Relaxed structures: HfZr4C4N

Films of HfZr4C4N with (110) faces were cut to different thicknesses. Each has the bulk's composition, and bare surfaces. Indices refer to the conventional cell of the ordered crystal (I4/mmm). The in-plane lattice was held at the bulk's, and all atoms relaxed.

The (110) surface of HfZr4C4N (I4/mmm), 4.6 Å film, relaxed in r2SCAN:
20
Lattice="4.6721 0 0 -2.336 11.7099 0 0 0 15.3168" pbc="T T F"
C 2.336 2.276 6.526
C 0 4.662 6.54
C 2.336 7.048 6.54
C 0 9.434 6.526
N 0 0 6.623
Hf 2.336 0 6.613
Zr 0 2.359 6.565
Zr 2.336 4.69 6.555
Zr 0 7.02 6.555
Zr 2.336 9.351 6.565
Hf 0 0 8.704
N 2.336 0 8.694
C 0 2.276 8.791
Zr 2.336 2.359 8.752
Zr 0 4.69 8.762
C 2.336 4.662 8.777
C 0 7.048 8.777
Zr 2.336 7.02 8.762
Zr 0 9.351 8.752
C 2.336 9.434 8.791

The (110) surface of HfZr4C4N (I4/mmm), 4.6 Å film, relaxed in PBEsol:
20
Lattice="4.6336 0 0 -2.3168 11.6147 0 0 0 15.3168" pbc="T T F"
C 2.317 2.268 6.533
C 0 4.626 6.545
C 2.317 6.989 6.545
C 0 9.346 6.533
N 0 0 6.594
Hf 2.317 0 6.619
Zr 0 2.325 6.569
Zr 2.317 4.647 6.561
Zr 0 6.968 6.561
Zr 2.317 9.29 6.569
Hf 0 0 8.697
N 2.317 0 8.722
Zr 2.317 2.325 8.748
Zr 0 9.29 8.748
C 0 2.268 8.784
Zr 0 4.647 8.756
C 2.317 4.626 8.772
C 0 6.989 8.772
Zr 2.317 6.968 8.756
C 2.317 9.346 8.784

The (110) surface of HfZr4C4N (I4/mmm), 7.0 Å film, relaxed in r2SCAN:
30
Lattice="4.6721 0 0 -2.336 11.7099 0 0 0 17.6337" pbc="T T F"
C 2.336 2.274 6.478
C 0 4.665 6.471
Zr 2.336 4.684 6.544
Zr 0 7.026 6.544
C 2.336 7.045 6.471
C 0 9.436 6.478
N 0 0 6.584
Zr 0 2.319 6.569
Zr 2.336 9.391 6.569
Hf 2.336 0 6.661
Hf 0 0 8.817
N 2.336 0 8.817
C 0 2.291 8.817
Zr 2.336 2.383 8.817
Zr 0 4.692 8.817
C 2.336 4.672 8.817
C 0 7.037 8.817
Zr 2.336 7.017 8.817
Zr 0 9.326 8.817
C 2.336 9.419 8.817
N 0 0 11.05
Hf 2.336 0 10.973
Zr 0 2.319 11.064
Zr 2.336 4.684 11.089
Zr 0 7.026 11.089
Zr 2.336 9.391 11.064
C 2.336 2.274 11.155
C 0 4.665 11.163
C 2.336 7.045 11.163
C 0 9.436 11.155

The (110) surface of HfZr4C4N (I4/mmm), 7.0 Å film, relaxed in PBEsol:
30
Lattice="4.6336 0 0 -2.3168 11.6147 0 0 0 17.6337" pbc="T T F"
C 2.317 2.269 6.491
C 0 4.63 6.482
C 2.317 6.985 6.482
C 0 9.345 6.491
N 0 0 6.573
Zr 0 2.293 6.587
Zr 2.317 4.643 6.566
Zr 0 6.972 6.566
Zr 2.317 9.321 6.587
Hf 2.317 0 6.674
Hf 0 0 8.817
N 2.317 0 8.817
C 0 2.277 8.817
Zr 2.317 2.357 8.817
C 2.317 4.636 8.817
Zr 0 4.651 8.817
C 0 6.979 8.817
Zr 2.317 6.963 8.817
Zr 0 9.257 8.817
C 2.317 9.337 8.817
Hf 2.317 0 10.96
Zr 0 2.293 11.047
Zr 2.317 9.321 11.047
N 0 0 11.061
C 2.317 2.269 11.143
Zr 2.317 4.643 11.068
Zr 0 6.972 11.068
C 0 9.345 11.143
C 0 4.63 11.152
C 2.317 6.985 11.152

The (110) surface of HfZr4C4N (I4/mmm), 9.3 Å film, relaxed in r2SCAN:
40
Lattice="4.6721 0 0 -2.336 11.7099 0 0 0 19.9505" pbc="T T F"
C 0 4.658 6.444
C 2.336 7.052 6.444
C 2.336 2.263 6.47
Zr 2.336 4.68 6.523
Zr 0 7.029 6.523
C 0 9.446 6.47
N 0 0 6.63
Zr 0 2.315 6.559
Zr 2.336 9.395 6.559
Hf 2.336 0 6.67
Hf 0 0 8.848
N 2.336 0 8.797
C 0 2.284 8.786
Zr 2.336 2.389 8.831
Zr 0 4.701 8.81
C 2.336 4.671 8.777
C 0 7.039 8.777
Zr 2.336 7.009 8.81
Zr 0 9.321 8.831
C 2.336 9.425 8.786
Hf 2.336 0 11.102
Zr 0 2.389 11.12
Zr 2.336 4.701 11.14
Zr 0 7.009 11.14
Zr 2.336 9.321 11.12
N 0 0 11.154
C 2.336 2.284 11.164
C 0 4.671 11.173
C 2.336 7.039 11.173
C 0 9.425 11.164
Hf 0 0 13.28
N 2.336 0 13.321
Zr 2.336 2.315 13.392
Zr 0 4.68 13.427
Zr 2.336 7.029 13.427
Zr 0 9.395 13.392
C 0 2.263 13.481
C 2.336 4.658 13.507
C 0 7.052 13.507
C 2.336 9.446 13.481

The (110) surface of HfZr4C4N (I4/mmm), 9.3 Å film, relaxed in PBEsol:
40
Lattice="4.6336 0 0 -2.3168 11.6147 0 0 0 19.9505" pbc="T T F"
C 2.317 2.258 6.491
C 0 4.622 6.464
C 2.317 6.993 6.464
C 0 9.356 6.491
N 0 0 6.627
Zr 0 2.291 6.584
Zr 2.317 4.64 6.555
Zr 0 6.974 6.555
Zr 2.317 9.323 6.584
Hf 2.317 0 6.69
N 2.317 0 8.807
C 0 2.272 8.796
Zr 2.317 2.364 8.841
C 2.317 4.636 8.792
Zr 0 4.659 8.822
C 0 6.979 8.792
Zr 2.317 6.955 8.822
Zr 0 9.251 8.841
C 2.317 9.343 8.796
Hf 0 0 8.862
N 0 0 11.144
Hf 2.317 0 11.088
Zr 0 2.364 11.109
Zr 2.317 4.659 11.129
Zr 0 6.955 11.129
Zr 2.317 9.251 11.109
C 2.317 2.272 11.154
C 0 4.636 11.159
C 2.317 6.979 11.159
C 0 9.343 11.154
Hf 0 0 13.26
N 2.317 0 13.324
Zr 2.317 2.291 13.367
Zr 0 4.64 13.395
Zr 2.317 6.974 13.395
Zr 0 9.323 13.367
C 0 2.258 13.459
C 2.317 4.622 13.486
C 0 6.993 13.486
C 2.317 9.356 13.459
